NbW2MoTe8 (Pmm2)

NbW2MoTe8 was built from NbW2MoSe8 (Pmm2; itself made from WSe2 by substitution) by replacing Se by Te.

How was it computed?
The geometry is from rev-vdW-DF2 (Quantum ESPRESSO, 50 Ry cutoff) under symmetry constraints.

Computing times, on virtual CPUs of a shared server
Method | k-points | One run
rev-vdW-DF2 (Quantum ESPRESSO) | 9×3×6 | 3.5 min on 16 CPUs
TPSS (VASP) | 9×3×6 | not given
One run is the wall time to compute the 12-atom cell from scratch, at fixed geometry with those k-points, plus any analysis of its bands, orbitals and charges, which differs between methods.

The density of states is a broadened average over interpolated bands, and can be 20% or more from the value at the Fermi level itself. The orbitals' densities at the program's own Fermi level add up to more than the rev-vdW-DF2 density of states. Two such values in three are over 10% too low, and some by half.

Where are the atoms?
data_NbW2MoTe8
_symmetry_space_group_name_H-M 'Pmm2'
_symmetry_Int_Tables_number 25
_cell_length_a 3.588
_cell_length_b 13.94
_cell_length_c 6.206
_cell_angle_alpha 90
_cell_angle_beta 90
_cell_angle_gamma 90
loop_
_atom_site_label
_atom_site_fract_x
_atom_site_fract_y
_atom_site_fract_z
Te1 0 0.3633 0.3353
Te2 0.5 0.1292 0.1663
Te3 0.5 0.3727 0.8308
Te4 0 0.1298 0.6676
Nb1 0.5 0.5 0.182
Mo1 0.5 0 0.8322
W1 0 0 0.3349
W2 0 0.5 0.6509

What does the calculation predict?
Formation energy (eV/atom): rev-vdW-DF2 gives −0.169
Volume per atom (Å³): rev-vdW-DF2 gives 25.86
Density of states within 0.4 eV of E_F (states/eV per atom): rev-vdW-DF2 gives 0.31

It has no band gap in rev-vdW-DF2, and the states at the Fermi level are mainly Te p, W d and Nb d.